Relaxed structures: NbCoGe

Superlattices of NbCoGe and NbCoSi were built with (001) interfaces. Each has n planes of Ge and then n of Si, and n was varied. Each stands free: its atoms and lattice relaxed, so the two kinds of layer share one in-plane lattice. The two pure crystals are given unstrained, in the same structure.

Nb2Co2SiGe (P21/m), 2 + 2 superlattice, relaxed in PBEsol (GPAW):
{"group": "P2_1/m", "cell": {"a": 6.231, "b": 3.666, "c": 7.048, "beta": 90.47}, "sites": [["Co", "2e", 0.1382, 0.75, 0.4425], ["Co", "2e", 0.3562, 0.25, 0.9307], ["Ge", "2e", 0.2701, 0.75, 0.1207], ["Nb", "2e", 0.024, 0.75, 0.8146], ["Nb", "2e", 0.4816, 0.25, 0.3219], ["Si", "2e", 0.2264, 0.25, 0.6157]]}

Nb2Co2SiGe (Pmc21), 4 + 4 superlattice, relaxed in r2SCAN (VASP):
{"group": "Pmc2_1", "cell": {"a": 3.677, "b": 14.115, "c": 6.264}, "sites": [["Co", "2a", 0, 0.092, 0.6422], ["Co", "2a", 0, 0.4056, 0.1376], ["Co", "2b", 0.5, 0.1521, 0.3654], ["Co", "2b", 0.5, 0.338, 0.8546], ["Ge", "2a", 0, 0.433, 0.7687], ["Ge", "2b", 0.5, 0.3131, 0.2281], ["Nb", "2a", 0, 0.2124, 0.0169], ["Nb", "2a", 0, 0.2802, 0.5229], ["Nb", "2b", 0.5, 0.034, 0.9845], ["Nb", "2b", 0.5, 0.4658, 0.4757], ["Si", "2a", 0, 0.066, 0.2776], ["Si", "2b", 0.5, 0.1801, 0.7258]]}

Nb2Co2SiGe (Pmc21), 4 + 4 superlattice, relaxed in PBEsol (GPAW):
{"group": "Pmc2_1", "cell": {"a": 3.668, "b": 14.089, "c": 6.23}, "sites": [["Co", "2a", 0, 0.0923, 0.6432], ["Co", "2a", 0, 0.4052, 0.1382], ["Co", "2b", 0.5, 0.1519, 0.3644], ["Co", "2b", 0.5, 0.3387, 0.854], ["Ge", "2a", 0, 0.4336, 0.767], ["Ge", "2b", 0.5, 0.3126, 0.2295], ["Nb", "2a", 0, 0.2126, 0.0185], ["Nb", "2a", 0, 0.2805, 0.524], ["Nb", "2b", 0.5, 0.0341, 0.9834], ["Nb", "2b", 0.5, 0.4658, 0.4742], ["Si", "2a", 0, 0.0654, 0.2764], ["Si", "2b", 0.5, 0.1809, 0.7272]]}

NbCoSi (Pnma), relaxed in r2SCAN (VASP):
{"group": "Pnma", "cell": {"a": 6.213, "b": 3.637, "c": 6.996}, "sites": [["Co", "4c", 0.1402, 0.25, 0.4364], ["Nb", "4c", 0.0192, 0.25, 0.8194], ["Si", "4c", 0.2241, 0.75, 0.6165]]}

NbCoSi (Pnma), relaxed in PBEsol (GPAW):
{"group": "Pnma", "cell": {"a": 6.186, "b": 3.628, "c": 6.988}, "sites": [["Co", "4c", 0.1411, 0.25, 0.4369], ["Nb", "4c", 0.0205, 0.25, 0.8198], ["Si", "4c", 0.2253, 0.75, 0.6179]]}
